Relaxed structures: HfGeO4

The amount of N in HfGeO4 was varied, by putting it in place of one O atom (next to 1 Ge and 2 Hf) in cells of 24, 12 and 6 atoms. In each cell the atoms and the lattice relaxed.

N substituting for O (next to 1 Ge and 2 Hf) in HfGeO4 (Cmmm), 6.25% N, spin-polarized, relaxed in PBE (Quantum ESPRESSO):
{"group": "Imm2", "cell": {"a": 6.692, "b": 12.351, "c": 6.561}, "sites": [["Ge", "2a", 0, 0, 0.5009], ["Ge", "2b", 0, 0.5, 0.5003], ["Ge", "4d", 0, 0.2503, 0.4986], ["Hf", "4d", 0, 0.1247, 0.0025], ["Hf", "4d", 0, 0.3733, 0.9915], ["N", "2b", 0, 0.5, 0.2137], ["O", "2a", 0, 0, 0.2094], ["O", "2a", 0, 0, 0.7921], ["O", "2b", 0, 0.5, 0.7878], ["O", "4d", 0, 0.246, 0.7888], ["O", "4d", 0, 0.2508, 0.2085], ["O", "8e", 0.185, 0.1233, 0.4983], ["O", "8e", 0.1853, 0.3724, 0.5057]]}

N substituting for O (next to 1 Ge and 2 Hf) in HfGeO4 (Cmmm), 25% N, spin-polarized, relaxed in PBE (Quantum ESPRESSO):
6
Lattice="0 0 -3.1339 -3.3443 3.311 0 3.3443 3.311 0" pbc="T T T"
O 0 1.425 -1.567
Ge 0 3.319 -1.567
N 0 5.212 -1.567
Hf 0 0.083 0
O -1.259 3.258 0
O 1.259 3.258 0
